Relaxed structures: Ba2InO3F

In Ba2InO3F, every In atom was replaced by Lu, Tl or Bi. Each began in the structure of Ba2InO3F, and the atoms and the lattice relaxed within its symmetry.

Ba2InO3F (P4/nmm), relaxed in HSE06 (VASP):
{"group": "P4/nmm", "origin": 2, "cell": {"a": 4.174, "c": 13.944}, "sites": [["Ba", "2c", 0.25, 0.25, 0.621], ["Ba", "2c", 0.25, 0.25, 0.8984], ["F", "2c", 0.25, 0.25, 0.4278], ["In", "2c", 0.25, 0.25, 0.2323], ["O", "2c", 0.25, 0.25, 0.0813], ["O", "4f", 0.25, 0.75, 0.2583]]}

Ba2InO3F (P4/nmm), relaxed in PBEsol (GPAW):
{"group": "P4/nmm", "origin": 2, "cell": {"a": 4.158, "c": 13.867}, "sites": [["Ba", "2c", 0.25, 0.25, 0.6195], ["Ba", "2c", 0.25, 0.25, 0.8972], ["F", "2c", 0.25, 0.25, 0.4264], ["In", "2c", 0.25, 0.25, 0.233], ["O", "2c", 0.25, 0.25, 0.0812], ["O", "4f", 0.25, 0.75, 0.2594]]}

Ba2LuO3F (P4/nmm), relaxed in HSE06 (VASP):
{"group": "P4/nmm", "origin": 2, "cell": {"a": 4.313, "c": 13.616}, "sites": [["Ba", "2c", 0.25, 0.25, 0.6212], ["Ba", "2c", 0.25, 0.25, 0.8983], ["F", "2c", 0.25, 0.25, 0.4251], ["Lu", "2c", 0.25, 0.25, 0.239], ["O", "2c", 0.25, 0.25, 0.0828], ["O", "4f", 0.25, 0.75, 0.262]]}

Ba2LuO3F (P4/nmm), relaxed in PBEsol (GPAW):
{"group": "P4/nmm", "origin": 2, "cell": {"a": 4.268, "c": 13.595}, "sites": [["Ba", "2c", 0.25, 0.25, 0.6198], ["Ba", "2c", 0.25, 0.25, 0.8969], ["F", "2c", 0.25, 0.25, 0.4245], ["Lu", "2c", 0.25, 0.25, 0.2384], ["O", "2c", 0.25, 0.25, 0.0834], ["O", "4f", 0.25, 0.75, 0.2622]]}

Ba2TlO3F (P4/nmm), relaxed in PBEsol (GPAW):
{"group": "P4/nmm", "origin": 2, "cell": {"a": 4.257, "c": 13.983}, "sites": [["Ba", "2c", 0.25, 0.25, 0.6189], ["Ba", "2c", 0.25, 0.25, 0.8962], ["F", "2c", 0.25, 0.25, 0.4318], ["O", "2c", 0.25, 0.25, 0.0748], ["O", "4f", 0.25, 0.75, 0.262], ["Tl", "2c", 0.25, 0.25, 0.2314]]}

Ba2TlO3F (P4/nmm), relaxed in r2SCAN (VASP):
{"group": "P4/nmm", "origin": 2, "cell": {"a": 4.287, "c": 14.032}, "sites": [["Ba", "2c", 0.25, 0.25, 0.6192], ["Ba", "2c", 0.25, 0.25, 0.8969], ["F", "2c", 0.25, 0.25, 0.4316], ["O", "2c", 0.25, 0.25, 0.0749], ["O", "4f", 0.25, 0.75, 0.2616], ["Tl", "2c", 0.25, 0.25, 0.232]]}

Ba2BiO3F (P4/nmm), unstable to distortion according to a learned potential, relaxed in PBEsol (GPAW):
{"group": "P4/nmm", "origin": 2, "cell": {"a": 4.541, "c": 13.528}, "sites": [["Ba", "2c", 0.25, 0.25, 0.6299], ["Ba", "2c", 0.25, 0.25, 0.8961], ["Bi", "2c", 0.25, 0.25, 0.2367], ["F", "2c", 0.25, 0.25, 0.4466], ["O", "2c", 0.25, 0.25, 0.0791], ["O", "4f", 0.25, 0.75, 0.2432]]}

Ba2BiO3F (P4/nmm), unstable to distortion according to a learned potential, relaxed in r2SCAN (VASP):
{"group": "P4/nmm", "origin": 2, "cell": {"a": 4.564, "c": 13.619}, "sites": [["Ba", "2c", 0.25, 0.25, 0.6302], ["Ba", "2c", 0.25, 0.25, 0.897], ["Bi", "2c", 0.25, 0.25, 0.2358], ["F", "2c", 0.25, 0.25, 0.4478], ["O", "2c", 0.25, 0.25, 0.0792], ["O", "4f", 0.25, 0.75, 0.2418]]}

Ba2TlO3F (P4/nmm), held on the lattice of Ba2InO3F, relaxed in HSE06 (VASP):
{"group": "P4/nmm", "origin": 2, "cell": {"a": 4.173, "c": 13.948}, "sites": [["Ba", "2c", 0.25, 0.25, 0.6176], ["Ba", "2c", 0.25, 0.25, 0.8975], ["F", "2c", 0.25, 0.25, 0.432], ["O", "2c", 0.25, 0.25, 0.0742], ["O", "4f", 0.25, 0.75, 0.2626], ["Tl", "2c", 0.25, 0.25, 0.2304]]}

Ba2TlO3F (P4/nmm), held on the lattice of Ba2InO3F, relaxed in PBEsol (GPAW):
{"group": "P4/nmm", "origin": 2, "cell": {"a": 4.158, "c": 13.868}, "sites": [["Ba", "2c", 0.25, 0.25, 0.6159], ["Ba", "2c", 0.25, 0.25, 0.8957], ["F", "2c", 0.25, 0.25, 0.4301], ["O", "2c", 0.25, 0.25, 0.0736], ["O", "4f", 0.25, 0.75, 0.2645], ["Tl", "2c", 0.25, 0.25, 0.2306]]}

Ba2TlO3F (P4/nmm), held on the lattice of Ba2InO3F, relaxed in r2SCAN (VASP):
{"group": "P4/nmm", "origin": 2, "cell": {"a": 4.182, "c": 13.915}, "sites": [["Ba", "2c", 0.25, 0.25, 0.6162], ["Ba", "2c", 0.25, 0.25, 0.8965], ["F", "2c", 0.25, 0.25, 0.4301], ["O", "2c", 0.25, 0.25, 0.0737], ["O", "4f", 0.25, 0.75, 0.2641], ["Tl", "2c", 0.25, 0.25, 0.2313]]}
